Gd3Pd2Ni11B2 (Cmmm)

The starting structure is that of Er3Ni13B2 (Cmmm), with Er replaced by Gd, and the Ni on one of its sites replaced by Pd.

Method
VASP relaxed the atoms and the lattice in PBE+U, with PBE PAW potentials (B, Ni_pv, Pd, Gd), a 520 eV cutoff, Gaussian smearing of 0.1 eV, U = 6 eV on Gd f and 6×6×3 k-points along the computed cell's own vectors. The spins are collinear and spin–orbit coupling is left out, so no moment has an orbital part. An atom's moment is the part within a sphere round it, so the atoms' moments needn't add up to the cell's. In a test, a search of spin orders like the one below ended with antiparallel spins for three in four known antiferromagnets, and with parallel ones for seven in eight ferromagnets.

Computing times, on virtual CPUs of a shared Intel Xeon server
Method | k-points | Work | Runs | Total CPU time
PBE+U (VASP) | 6×6×3 | 1 cell of 18 atoms, relaxed | 4 | 22 h
A total includes any relaxation, mostly from another method's geometry, and further runs for band edges, spin states, other properties or references, whose cells and meshes can differ.

The PBE+U formation energy is against the pure elements, each relaxed by the same method, and has no fitted corrections. In a test on known compounds, such values lay typically 0.05 eV per atom from measured enthalpies, and over 0.18 in one case of ten. It doesn't show whether the crystal is stable against other compounds.

Structure
The crystal is orthorhombic, Cmmm (No. 65), with a = 5.140 Å, b = 8.628 Å, c = 11.026 Å. These and the sites are of the conventional cell, and the computed one has 18 atoms.

Element | Site | Position | Spin moment in PBE+U (μB)
B | 4i | 0, 0.1713, 0 | 0.00
Ni | 2d | 0, 0, 1/2 | −0.27
Ni | 8n | 0, 0.1535, 0.3106 | −0.15
Ni | 4k | 0, 0, 0.1243 | −0.03
Ni | 8m | 1/4, 1/4, 0.1308 | −0.03
Pd | 4f | 1/4, 1/4, 1/2 | −0.06
Gd | 2b | 0, 1/2, 0 | 6.91
Gd | 4l | 0, 1/2, 0.3239 | 6.92

Results
Net spin moment of the 18-atom cell: PBE+U gives 20.62 μB
Formation energy: PBE+U gives −0.420 eV/atom
Volume: PBE+U gives 13.58 Å³ per atom

In PBE+U the state given has antiparallel spins that don't cancel, and no gap or one of under 0.1 eV. Its spins started with sizes of 1.5 μB on Ni and 7 μB on Gd. The crystal was first relaxed from a start with the spin of Gd opposed to those of the 3d metals, and two other patterns of signs were then tried at that geometry. The first state is the one given. The nearest other had antiparallel spins that don't cancel, with a net moment of 6.50 μB for this cell, and lay 5 meV per atom of Gd above it. So small a difference leaves the true order open. The relaxation kept the symmetry of the atoms and their starting spins. Any distortions of under 0.02 Å were then averaged out.